Computed properties of YTi2Rh3 (P4/mmm)

The starting structure is a calculated one from the Alexandria database (agm005771154).

How was it computed?
We optimised the atoms and lattice with plane-wave r2SCAN in our DFT code, keeping the symmetry. We then ran the hybrid HSE06 (our DFT code) on the result. For comparison we relaxed it with PBEsol (our DFT code) and the machine-learned potential MACE-MPA-0.

Computing times, on virtual CPUs of a shared AMD EPYC server
Method | k-points | One run
r2SCAN (our DFT code) | 11×11×4 | 37 s on 1 CPU
r2SCAN (VASP) | 11×11×4 | not given
PBEsol (our DFT code) | 11×11×4 | 24 s on 1 CPU
MS-PBEl (VASP) | 11×11×4 | not given
r2SCAN+SOC (our DFT code) | 11×11×4 | 85 s on 1 CPU
HSE06 (our DFT code) | 10×10×4 | 39 s on 6 CPUs
MACE-MPA-0 | n/a | under 1 s on 1 CPU
One run is the wall time to compute the 6-atom cell from scratch, at fixed geometry with those k-points, plus any analysis of its bands, orbitals and charges, which differs between methods.

HSE06 tends to make a metal's bands too wide and its moments too large, so a GGA is often nearer to measurement. The density of states is a broadened average over interpolated bands, and can be 20% or more from the value at the Fermi level itself.

Where are the atoms?
The crystal is tetragonal (P4/mmm). Its primitive cell in fractional coordinates:
a, b, c = 3.09, 3.09, 10.361 Å; α, β, γ = 90°, 90°, 90°
Ti 0 0 0.3436
Ti 0 0 0.6564
Y 0 0 0
Rh 0.5 0.5 0.5
Rh 0.5 0.5 0.2116
Rh 0.5 0.5 0.7884

What is known of its stability?
At 0 K, PBEsol finds no imaginary vibration at the zone centre.

What does the calculation predict?
Formation energy (eV/atom): r2SCAN gives −0.837, PBEsol gives −0.764, MACE-MPA-0 gives −0.770
Volume per atom (Å³): r2SCAN gives 16.48, PBEsol gives 16.09, MACE-MPA-0 gives 16.84
Bulk modulus (GPa): PBEsol gives 161, MACE-MPA-0 gives 138
Density of states at E_F (states/eV per atom): r2SCAN gives 0.59, HSE06 gives 0.36, PBEsol gives 0.75
Shear modulus (GPa): PBEsol gives 54, MACE-MPA-0 gives 36
Debye temperature from elasticity (K): PBEsol gives 333, MACE-MPA-0 gives 278
Highest phonon at Γ (cm⁻¹): PBEsol gives 279, MACE-MPA-0 gives 235

It has no band gap in r2SCAN, and the states at the Fermi level are mainly Ti d and Rh d. It has none in HSE06 either.